Triclinic Mg2BiAsP2 from first principles

This crystal was built from MgAs2 (I4122) by replacing 75% of the As by Sb in an ordered pattern, then replacing Sb by P, then replacing 33.3% of the P by Bi in an ordered pattern.

Method
We optimised the atoms and lattice with plane-wave HSE06 in our DFT code. For comparison we relaxed it with r2SCAN (our DFT code), the machine-learned potential PET-OMat-S and SCAN+rVV10 (VASP).

Computing times, on virtual CPUs of a shared AMD EPYC server
Method | k-points | One run
HSE06 (our DFT code) | 7×7×7 | 2.3 min on 6 CPUs
HSE06 (VASP) | 4×4×4 | not given
r2SCAN (our DFT code) | 7×7×7 | 3.8 min on 1 CPU
SCAN+rVV10 (VASP) | 7×7×7 | not given
TPSS (VASP) | 7×7×7 | not given
RS-DDH (our DFT code) | 4×4×4 | 1.7 min on 1 CPU
PET-OMat-S | n/a | under 1 s on 1 CPU
One run is the wall time to compute the 6-atom cell from scratch, at fixed geometry with those k-points, plus any analysis of its bands, orbitals and charges, which differs between methods. One run of RS-DDH (our DFT code) leaves out the run for its permittivity. Semilocal runs correct the energies, forces and stresses of HSE06 (VASP) for a coarse k-mesh, and a single run's time leaves them out.

The cell's proportions changed by 24% as it relaxed. Spin-orbit coupling is left out of the properties listed below, though the crystal holds Bi. The formation energy's elemental references include orthorhombic P. SCAN+rVV10 is the meta-GGA SCAN with nonlocal correlation for dispersion forces. SCAN+rVV10 typically makes a semiconductor's gap 0.8 eV too narrow.

Properties
Property | HSE06 | r2SCAN | PET-OMat-S | SCAN+rVV10
Band gap (eV) | 1.34 | 1.10 | n/a | 0.94
Formation energy (eV/atom) | −0.325 | −0.336 | −0.241 | −0.294
Volume per atom (Å³) | 24.49 | 24.60 | 25.09 | 24.09
Bulk modulus (GPa) | n/a | n/a | 36 | n/a
Harmonic-mean electron mass (m_e) | n/a | 0.175 | n/a | 0.144
Shear modulus (GPa) | n/a | n/a | 17 | n/a

In HSE06 the gap is nearly direct. Local-orbital rev-vdW-DF2 in the program CP2K has no result, as it failed a test of convergence.

Stability
At 0 K, PBEsol in our DFT code finds no imaginary vibration at the zone centre.

Structure
The crystal is triclinic (P1). Its primitive cell in extended XYZ format, in Å:
6
Lattice="-3.7983 4.2669 2.3417 3.7774 -4.2343 2.2564 3.7698 4.2012 -2.293" pbc="T T T"
Mg -0.007 0.254 0.033
Mg -0.145 3.982 1.142
Bi 3.643 2.079 0.603
As 1.781 3.646 -0.671
P 0.427 2.095 2.834
P 1.779 0.654 1.843